Trigonal Na2ScInBr6 from first principles

Na2ScInBr6 was modelled from K2ScInBr6 (R3) by replacing K by Na.

Structure relaxed by r2SCAN in our DFT code. Also run on that structure: the hybrid HSE06 (VASP) and the hybrid HSEsol+SOC (our DFT code). Relaxed separately: PBEsol (our DFT code).

Computing times, on virtual CPUs of a shared AMD EPYC server
Method | k-points | One run
r2SCAN (our DFT code) | 4×4×4 | 48 s on 1 CPU
PBEsol (our DFT code) | 4×4×4 | 23 s on 1 CPU
r2SCAN (our DFT code, second run) | 4×4×4 | 61 s on 2 CPUs
HSE06 (VASP) | 2×2×2 | not given
HSEsol+SOC (our DFT code) | 2×2×2 | 84 s on 2 CPUs
One run is the wall time to compute the 10-atom cell from scratch, at fixed geometry with those k-points, plus any analysis of its bands, orbitals and charges, which differs between methods.

The formation energy's elemental references include the Br2 molecule. HSEsol is HSE06's screened hybrid on PBEsol in place of PBE.

Property | Method and value
Band gap (eV) | r2SCAN gives 2.54, HSE06 gives 3.35, PBEsol gives 2.15, HSEsol+SOC gives 3.30
Formation energy (eV/atom) | r2SCAN gives −1.748, PBEsol gives −1.551
Volume per atom (Å³) | r2SCAN gives 31.71, PBEsol gives 30.94
Mean static permittivity | r2SCAN gives 10.7, PBEsol gives 11.1
Bulk modulus (GPa) | PBEsol gives 18
Harmonic-mean electron mass (m_e) | r2SCAN gives 2.159, PBEsol gives 1.608
Harmonic-mean hole mass (m_e) | r2SCAN gives 2.62, PBEsol gives 1.98
Long-wavelength refractive index | r2SCAN gives 1.92, PBEsol gives 2.03
Shear modulus (GPa) | PBEsol gives 6
Debye temperature from elasticity (K) | PBEsol gives 136
Highest TO phonon at Γ (cm⁻¹) | r2SCAN gives 231, PBEsol gives 230

In r2SCAN the gap is indirect; the valence edge is mainly Br p and In s; the conduction edge is mainly Sc d.

At 0 K, r2SCAN finds no imaginary vibration at the zone centre.

Trigonal, R3 (No. 146, hexagonal axes), with a = 7.360 Å, c = 20.280 Å
Na 3a (0, 0, 0.0221), 3a (0, 0, 0.5039)
Sc 3a (0, 0, 0.6952)
Br 9b (0.3632, 0.0317, 0.0995), 9b (0.0312, 0.6329, 0.2796)
In 3a (0, 0, 0.2132)

Na has 6 Br at 2.92 to 3.06 Å; Sc has 6 Br at 2.65 to 2.69 Å; In has 6 Br at 3.13 to 3.45 Å.